Trigonal Ge11C from first principles

This crystal was derived from Ge11Si (P3m1; itself made from Ge by substitution) by replacing Si by C.

Method
We optimised the atoms and lattice with plane-wave PBE, keeping the symmetry. For comparison we relaxed it with the machine-learned potential SevenNet-0.

Computing times, on virtual CPUs of a shared Intel Xeon (Granite Rapids) server
Method | k-points | One run
PBE | 10×10×2 | 3.1 min on 1 CPU
SevenNet-0 | n/a | under 1 s on 1 CPU
One run is the wall time to compute the 12-atom cell from scratch, at fixed geometry with those k-points, plus any analysis of its bands, orbitals and charges, which differs between methods.

The density of states is a broadened average over interpolated bands, and can be 20% or more from the value at the Fermi level itself. The formation energy's elemental references include diamond-cubic C.

Properties
Formation energy (eV/atom): PBE gives 0.251, SevenNet-0 gives 0.220
Volume per atom (Å³): PBE gives 21.90, SevenNet-0 gives 21.36
Bulk modulus (GPa): PBE gives 66, SevenNet-0 gives 56
Density of states within 0.4 eV of E_F (states/eV per atom): PBE gives 0.12
Shear modulus (GPa): PBE gives 44, SevenNet-0 gives 19
Highest phonon at Γ (cm⁻¹): PBE gives 584, SevenNet-0 gives 537

It has no band gap in PBE, and the states at the Fermi level are mainly Ge p.

Stability
At 0 K, PBE finds no imaginary vibration at the zone centre. In PBE it is unstable against its elements.

Structure
The crystal is trigonal, P3m1 (No. 156), with a = 3.940 Å, c = 19.543 Å. Its sites are C 1b (1/3, 2/3, 0.4759); Ge 1c (2/3, 1/3, 0.9789), 1b (1/3, 2/3, 0.8060), 1c (2/3, 1/3, 0.8515), 1b (1/3, 2/3, 0.6784), 1c (2/3, 1/3, 0.6333), 1c (2/3, 1/3, 0.5049), 1b (1/3, 2/3, 0.3723), 1c (2/3, 1/3, 0.3247), 1b (1/3, 2/3, 0.1519), 1c (2/3, 1/3, 0.1978), 1b (1/3, 2/3, 0.0245).